Relaxed structures: Mg2YPd5

One point defect at a time was put into Mg2YPd5: Pd vacancy (next to 4 Mg, 6 Pd and 2 Y); N interstitial. The perfect cell has 32 atoms. Its lattice was held, and the atoms relaxed.

Mg2YPd5 (I4/mmm), relaxed in r2SCAN:
{"group": "I4/mmm", "cell": {"a": 4.202, "c": 14.899}, "sites": [["Mg", "4e", 0, 0, 0.2519], ["Pd", "2b", 0, 0, 0.5], ["Pd", "8g", 0, 0.5, 0.1358], ["Y", "2a", 0, 0, 0]]}

Mg2YPd5 (I4/mmm), relaxed in PBEsol:
{"group": "I4/mmm", "cell": {"a": 4.165, "c": 14.861}, "sites": [["Mg", "4e", 0, 0, 0.2517], ["Pd", "2b", 0, 0, 0.5], ["Pd", "8g", 0, 0.5, 0.1345], ["Y", "2a", 0, 0, 0]]}

A neutral Pd vacancy (next to 4 Mg, 6 Pd and 2 Y) in Mg2YPd5 (I4/mmm), 32-atom cell, relaxed in r2SCAN:
31
Lattice="2.1012 -2.1012 7.4493 -8.4048 0 0 0 -8.4048 0" pbc="T T T"
Pd -6.288 -2.102 0.021
Pd -2.116 -2.097 0.035
Y 0.002 -4.143 0.055
Y 0.005 -0.062 0.061
Pd -6.274 -8.357 2.021
Pd -2.132 -8.356 2.025
Pd -4.205 -6.304 2.029
Pd 0.002 -6.304 2.026
Pd -6.275 -4.25 2.023
Pd -2.132 -4.251 2.02
Pd -4.205 -2.099 2.008
Mg -6.351 -2.099 3.602
Mg -2.05 -2.101 3.591
Mg 0.008 -8.39 3.75
Mg -6.302 -6.307 3.743
Mg -2.101 -6.304 3.737
Mg 0.004 -4.214 3.737
Mg -4.211 -8.42 3.776
Mg -4.206 -4.186 3.766
Pd -2.094 -8.435 5.399
Pd -4.216 -6.297 5.446
Pd -6.31 -4.174 5.436
Pd -2.092 -4.172 5.4
Pd -4.219 -2.108 5.425
Pd 0.015 -2.107 5.416
Pd -6.31 -8.435 5.452
Pd 0.015 -6.295 5.455
Y -2.106 -10.491 7.428
Pd -4.222 -8.405 7.435
Pd 0.018 -8.411 7.444
Y -2.104 -6.318 7.427

A neutral Pd vacancy (next to 4 Mg, 6 Pd and 2 Y) in Mg2YPd5 (I4/mmm), 32-atom cell, relaxed in PBEsol:
31
Lattice="2.0824 -2.0824 7.4304 -8.3295 0 0 0 -8.3295 0" pbc="T T T"
Pd -6.228 -2.083 0.016
Pd -2.101 -2.079 0.03
Y 0 -4.101 0.059
Y 0.004 -0.067 0.065
Pd -6.211 -8.28 1.995
Pd -2.12 -8.279 2.001
Pd -4.167 -6.248 2.003
Pd 0.002 -6.248 2
Pd -6.212 -4.214 1.996
Pd -2.12 -4.215 1.997
Pd -4.168 -2.08 1.986
Mg -6.295 -2.08 3.596
Mg -2.031 -2.082 3.588
Mg 0.009 -8.319 3.73
Mg -6.246 -6.25 3.733
Mg -2.083 -6.247 3.73
Mg 0.004 -4.173 3.717
Mg -4.174 -8.344 3.766
Mg -4.169 -4.149 3.756
Pd -2.073 -8.359 5.403
Pd -6.255 -4.138 5.44
Pd -2.072 -4.135 5.404
Pd -4.183 -2.088 5.431
Pd 0.017 -2.088 5.427
Pd -6.255 -8.358 5.459
Pd -4.181 -6.241 5.452
Pd 0.017 -6.24 5.456
Y -2.087 -10.397 7.407
Pd -4.186 -8.33 7.416
Pd 0.02 -8.334 7.425
Y -2.083 -6.262 7.404

A neutral N interstitial in Mg2YPd5 (I4/mmm), 32-atom cell, relaxed in r2SCAN:
{"group": "P-1", "cell": {"a": 8.02, "b": 8.405, "c": 8.405, "alpha": 90.0, "beta": 105.19, "gamma": 105.19}, "sites": [["Mg", "2i", 0.4932, 0.3724, 0.6236], ["Mg", "2i", 0.4971, 0.3737, 0.1238], ["Mg", "2i", 0.4974, 0.8752, 0.6238], ["Mg", "2i", 0.4983, 0.8753, 0.1249], ["N", "1g", 0, 0.5, 0.5], ["Pd", "2i", 0.0003, 0.2461, 0.0005], ["Pd", "2i", 0.0024, 0.2435, 0.5002], ["Pd", "2i", 0.2682, 0.0653, 0.5676], ["Pd", "2i", 0.2726, 0.0676, 0.0676], ["Pd", "2i", 0.2729, 0.3165, 0.8216], ["Pd", "2i", 0.2743, 0.82, 0.8214], ["Pd", "2i", 0.2744, 0.8197, 0.3153], ["Pd", "2i", 0.2782, 0.3188, 0.3158], ["Pd", "2i", 0.2786, 0.5704, 0.0697], ["Pd", "2i", 0.2839, 0.5727, 0.5708], ["Y", "2i", 0, 0.4995, 0.235], ["Y", "2i", 0.0009, 0.001, 0.2472]]}

A neutral N interstitial in Mg2YPd5 (I4/mmm), 32-atom cell, relaxed in PBEsol:
{"group": "P-1", "cell": {"a": 7.993, "b": 8.329, "c": 8.329, "alpha": 90.0, "beta": 105.1, "gamma": 105.1}, "sites": [["Mg", "2i", 0.4936, 0.3723, 0.6236], ["Mg", "2i", 0.4974, 0.3736, 0.124], ["Mg", "2i", 0.4975, 0.8754, 0.6238], ["Mg", "2i", 0.4988, 0.8755, 0.1252], ["N", "1g", 0, 0.5, 0.5], ["Pd", "2i", 0.0004, 0.2459, 0.0004], ["Pd", "2i", 0.0021, 0.2453, 0.5002], ["Pd", "2i", 0.2649, 0.0647, 0.5666], ["Pd", "2i", 0.2703, 0.067, 0.0671], ["Pd", "2i", 0.2704, 0.316, 0.8207], ["Pd", "2i", 0.2714, 0.8189, 0.3147], ["Pd", "2i", 0.2715, 0.8194, 0.8205], ["Pd", "2i", 0.2753, 0.318, 0.3154], ["Pd", "2i", 0.2767, 0.57, 0.0694], ["Pd", "2i", 0.2801, 0.5717, 0.5698], ["Y", "2i", 0, 0.5005, 0.7668], ["Y", "2i", 0.0008, 0.0009, 0.2471]]}
